Relaxed structures: TiP2O6F2

Sheets with different numbers of (0001) layers were taken from layered TiP2O6F2, stacked as in the bulk. Indices refer to the conventional cell of the ordered crystal (P-3). Each sheet stands free in vacuum, and its atoms and in-plane lattice relaxed.

TiP2O6F2 (P-3), relaxed in HSE06+D3 (VASP):
{"group": "P-3", "cell": {"a": 5.14, "c": 6.264}, "sites": [["F", "2d", "1/3", "2/3", 0.4876], ["O", "6g", 0.1202, 0.3473, 0.1776], ["P", "2d", "1/3", "2/3", 0.2418], ["Ti", "1a", 0, 0, 0]]}

TiP2O6F2 (P-3), relaxed in rVV10 (our DFT code):
{"group": "P-3", "cell": {"a": 5.138, "c": 6.336}, "sites": [["F", "2d", "1/3", "2/3", 0.4906], ["O", "6g", 0.0967, 0.3472, 0.1786], ["P", "2d", "1/3", "2/3", 0.2428], ["Ti", "1a", 0, 0, 0]]}

TiP2O6F2 (P-3), relaxed in r2SCAN+D3(BJ) (our DFT code):
{"group": "P-3", "cell": {"a": 5.072, "c": 6.339}, "sites": [["F", "2d", "1/3", "2/3", 0.4834], ["O", "6g", 0.0952, 0.3478, 0.1761], ["P", "2d", "1/3", "2/3", 0.2401], ["Ti", "1a", 0, 0, 0]]}

TiP2O6F2 (P-3), relaxed in vdW-DF3-opt2 (Quantum ESPRESSO):
{"group": "P-3", "cell": {"a": 5.097, "c": 6.369}, "sites": [["F", "2d", "1/3", "2/3", 0.486], ["O", "6g", 0.0918, 0.3469, 0.1761], ["P", "2d", "1/3", "2/3", 0.24], ["Ti", "1a", 0, 0, 0]]}

A sheet of TiP2O6F2 (P-3), 1 layer, relaxed in HSE06+D3 (VASP):
11
Lattice="5.0638 0 0 -2.5319 4.3854 0 0 0 19.2172" pbc="T T F"
F 2.532 1.462 6.541
P 2.532 1.462 8.076
O 1.507 0.44 8.489
O 3.93 1.085 8.489
O 2.159 2.861 8.489
Ti 0 0 9.609
O 0.373 1.525 10.729
O -1.398 3.3 10.729
O 1.025 3.946 10.729
P 0 2.924 11.141
F 0 2.924 12.677

A sheet of TiP2O6F2 (P-3), 1 layer, relaxed in rVV10 (our DFT code):
11
Lattice="5.0857 0 0 -2.5428 4.4043 0 0 0 19.2172" pbc="T T F"
F 2.543 1.468 6.494
P 2.543 1.468 8.058
O 1.55 0.377 8.473
O 3.984 1.154 8.473
O 2.094 2.874 8.473
Ti 0 0 9.609
O 0.449 1.531 10.744
O -1.441 3.25 10.744
O 0.993 4.027 10.744
P 0 2.936 11.159
F 0 2.936 12.723

A sheet of TiP2O6F2 (P-3), 1 layer, relaxed in r2SCAN+D3(BJ) (our DFT code):
11
Lattice="5.024 0 0 -2.512 4.3509 0 0 0 19.2172" pbc="T T F"
F 2.512 1.45 6.539
P 2.512 1.45 8.076
O 1.536 0.369 8.488
O 3.936 1.145 8.488
O 2.064 2.836 8.488
Ti 0 0 9.609
O 0.448 1.515 10.729
O -1.424 3.206 10.729
O 0.976 3.982 10.729
P 0 2.901 11.141
F 0 2.901 12.679

A sheet of TiP2O6F2 (P-3), 1 layer, relaxed in vdW-DF3-opt2 (Quantum ESPRESSO):
11
Lattice="5.0412 0 0 -2.5206 4.3658 0 0 0 19.2172" pbc="T T F"
F 2.521 1.455 6.506
P 2.521 1.455 8.068
O 1.546 0.352 8.482
O 3.963 1.163 8.482
O 2.053 2.85 8.482
Ti 0 0 9.609
O 0.468 1.515 10.735
O -1.442 3.203 10.735
O 0.974 4.013 10.735
P 0 2.911 11.149
F 0 2.911 12.711

A sheet of TiP2O6F2 (P-3), 2 layers, relaxed in HSE06+D3 (VASP):
22
Lattice="5.0873 0 0 -2.5436 4.4057 0 0 0 25.5533" pbc="T T F"
F 2.544 1.469 6.467
P 2.544 1.469 8.003
O 1.502 0.463 8.415
O 3.936 1.07 8.415
O 2.193 2.874 8.415
Ti 0 0 9.532
O 0.343 1.53 10.649
O -1.39 3.344 10.649
O 1.047 3.937 10.649
P 0 2.937 11.056
F 0 2.937 12.594
F 2.544 1.469 12.959
P 2.544 1.469 14.498
O 1.497 0.468 14.904
O 3.933 1.062 14.904
O 2.201 2.875 14.904
Ti 0 0 16.022
O 0.35 1.532 17.139
O -1.392 3.336 17.139
O 1.042 3.943 17.139
P 0 2.937 17.55
F 0 2.937 19.086

A sheet of TiP2O6F2 (P-3), 2 layers, relaxed in rVV10 (our DFT code):
22
Lattice="5.1052 0 0 -2.5526 4.4212 0 0 0 25.5533" pbc="T T F"
F 2.553 1.474 6.446
P 2.553 1.474 8.011
O 1.548 0.393 8.425
O 3.991 1.145 8.425
O 2.118 2.884 8.425
Ti 0 0 9.558
O 0.425 1.535 10.693
O -1.436 3.286 10.693
O 1.011 4.022 10.693
P 0 2.947 11.103
F 0 2.947 12.672
F 2.553 1.474 12.881
P 2.553 1.474 14.451
O 1.541 0.4 14.86
O 3.988 1.135 14.86
O 2.128 2.887 14.86
Ti 0 0 15.996
O 0.434 1.537 17.128
O -1.438 3.276 17.128
O 1.004 4.029 17.128
P 0 2.947 17.542
F 0 2.947 19.107

A sheet of TiP2O6F2 (P-3), 2 layers, relaxed in r2SCAN+D3(BJ) (our DFT code):
22
Lattice="5.0418 0 0 -2.5209 4.3663 0 0 0 25.5533" pbc="T T F"
F 2.521 1.455 6.498
P 2.521 1.455 8.036
O 1.534 0.384 8.447
O 3.942 1.137 8.447
O 2.086 2.846 8.447
Ti 0 0 9.565
O 0.426 1.518 10.685
O -1.419 3.238 10.685
O 0.993 3.976 10.685
P 0 2.911 11.092
F 0 2.911 12.634
F 2.521 1.455 12.92
P 2.521 1.455 14.461
O 1.528 0.39 14.868
O 3.94 1.128 14.868
O 2.094 2.848 14.868
Ti 0 0 15.989
O 0.435 1.521 17.107
O -1.422 3.229 17.107
O 0.987 3.983 17.107
P 0 2.911 17.518
F 0 2.911 19.055

A sheet of TiP2O6F2 (P-3), 2 layers, relaxed in vdW-DF3-opt2 (Quantum ESPRESSO):
22
Lattice="5.0752 0 0 -2.5376 4.3952 0 0 0 25.5533" pbc="T T F"
F 2.538 1.465 6.479
P 2.538 1.465 8.042
O 1.544 0.379 8.454
O 3.975 1.148 8.454
O 2.093 2.869 8.454
Ti 0 0 9.576
O 0.433 1.523 10.702
O -1.435 3.259 10.702
O 1.002 4.009 10.702
P 0 2.93 11.11
F 0 2.93 12.677
F 2.538 1.465 12.876
P 2.538 1.465 14.444
O 1.536 0.387 14.851
O 3.972 1.137 14.851
O 2.105 2.872 14.851
Ti 0 0 15.977
O 0.444 1.526 17.099
O -1.438 3.247 17.099
O 0.994 4.017 17.099
P 0 2.93 17.512
F 0 2.93 19.074
